Monoclinic PdCu2F5 from first principles

This crystal was derived from PdAg2F5 (C2/m) by replacing Ag by Cu.

How was it computed?
The geometry is from PBEsol (Quantum ESPRESSO, 50 Ry cutoff) under symmetry constraints. Single-point runs followed with the hybrid HSE06 (VASP). Values from the machine-learned potential SevenNet-l3i5 follow a separate relaxation.

Computing times, on virtual CPUs of a shared AMD EPYC server
Method | k-points | One run
PBEsol (Quantum ESPRESSO) | 8×8×11 | 2.2 min on 16 CPUs
r2SCAN (GPAW) | 8×8×11 | not given
HSE06 (VASP) | 6×6×10 | not given
SevenNet-l3i5 | n/a | under 1 s on 1 CPU
PBEsol+DMFT (w2dynamics) | 8×8×8 | not given
One run is the wall time to compute the 8-atom cell from scratch, at fixed geometry with those k-points, plus any analysis of its bands, orbitals and charges, which differs between methods. HSE06 (VASP) takes its exact exchange from every second k-point along each axis. DMFT's k-points and times are for primitive cells, which can have fewer atoms, and one run covers its bands and all the iterations of its loop.

A machine-learned potential finds that this structure, once disturbed, distorts and gains at least 54 meV per atom. HSE06 tends to make a metal's bands too wide and its moments too large, so a GGA is often nearer to measurement. The density of states is a broadened average over interpolated bands, and can be 20% or more from the value at the Fermi level itself. A review of the runs doubts the density of states from PBEsol (Quantum ESPRESSO) and r2SCAN (GPAW), as the average over energy may be far from the value at the Fermi level itself, and can even change the other way. A review of the runs doubts the density of states from HSE06 (VASP), as the k-mesh, or the interpolation on it, may be too coarse.

What does the calculation predict?
Property | Method and value
Formation energy (eV/atom) | PBEsol gives −1.090, SevenNet-l3i5 gives −1.232
Volume per atom (Å³) | PBEsol gives 14.19, SevenNet-l3i5 gives 14.96
Density of states at E_F (states/eV per atom) | PBEsol gives 0.44, HSE06 gives 0.04

It has no band gap in PBEsol, and the states at the Fermi level are mainly Pd d, Cu d and F p. It has none in HSE06 either. Dynamical mean-field theory (PBEsol+DMFT in w2dynamics; U = 5.2 eV and J = 0.7 eV on Pd d; a static U of 12 eV on F p) describes the paramagnet at 600 K. Such results depend on U and J, and some true Mott insulators stay metals. The paramagnet is a metal whose carriers scatter off the localised d electrons of Pd, so no mass enhancement is given. It has unscreened d moments of up to 1.8 μB.

What is known of its stability?
At 0 K, SevenNet-l3i5 finds it unstable against strain.

Where are the atoms?
The crystal is monoclinic (C2/m). Its primitive cell in POSCAR format:
PdCu2F5
1.0
3.0308 -5.0895 0.0707
3.0308 5.0895 0.0707
-2.0442 0 3.6324
F Pd Cu
5 1 2
Direct
0 0 0.5
0.8634 0.5883 0.8254
0.1366 0.4117 0.1746
0.4117 0.1366 0.1746
0.5883 0.8634 0.8254
0 0 0
0.6313 0.3687 0
0.3687 0.6313 0